Computed properties of CaLaPdAg (Amm2)

CaLaPdAg was derived from CaLaPdCu (Amm2) by replacing Cu by Ag.

How was it computed?
The geometry is from r2SCAN (our DFT code, 500 eV cutoff) under symmetry constraints. Values from PBEsol (our DFT code) follow a separate relaxation.

Computing times, on virtual CPUs of a shared AMD EPYC server
Method | k-points | One run
r2SCAN (our DFT code) | 9×10×10 | 90 s on 1 CPU
PBEsol (our DFT code) | 9×10×10 | 63 s on 1 CPU
TPSS (VASP) | 9×10×10 | not given
HSE06 (our DFT code) | 7×8×8 | 1.8 min on 4 CPUs
HSEsol (our DFT code) | 7×8×8 | 93 s on 4 CPUs
One run is the wall time to compute the 4-atom cell from scratch, at fixed geometry with those k-points, plus any analysis of its bands, orbitals and charges, which differs between methods.

The plasma energy is the unscreened one, from the bands' slopes on the Fermi surface, which was sampled on a fine grid of its own, and not on the k-mesh. It is not the plasmon's energy, which is shifted by transitions between bands. Among metals that have been measured, Drude fits to optical data mostly come within 10% of such values for simple and noble metals. They are up to about 40% lower for transition metals and their compounds, and lower still for strongly correlated ones. The mean over directions is a root mean square. The resistivity is only the part that phonons cause in a perfect, ordered crystal, by the Boltzmann equation with harmonic phonons and no thermal expansion. In tests, half of 74 compounds measured 1.1 to 2 times r2SCAN's value, or 1.2 to 2.1 times PBEsol's, in part from their defects. A quarter measured more, carbides often several times as much, and a few about a third less than was computed. The mean over directions is the inverse of the mean conductivity, and is near a polycrystal's value.

Where are the atoms?
{"space_group": "Amm2 (No. 38)", "abc_angstrom": [4.466, 4.047, 11.536], "angles": [90, 90, 90], "sites": [["Ca", "2a", 0, 0, 0.9988], ["Ag", "2b", 0.5, 0, 0.5608], ["Pd", "2a", 0, 0, 0.7235], ["La", "2b", 0.5, 0, 0.275]]}

What is known of its stability?
At 0 K, r2SCAN finds no imaginary vibration in a supercell of 192 atoms.

What does the calculation predict?
Method | Formation energy (eV/atom) | Volume per atom (Å³) | Resistivity from phonons at 300 K (mean over directions), in μΩ cm | Drude plasma energy (mean over directions), in eV
r2SCAN | −0.550 | 26.07 | 30.7 | 3.82
PBEsol | −0.506 | 25.02 | 27.2 | 3.78

It has no band gap in r2SCAN. It has none in HSE06 or HSEsol either. OFR2 in the program VASP has no result, as it failed a test of convergence.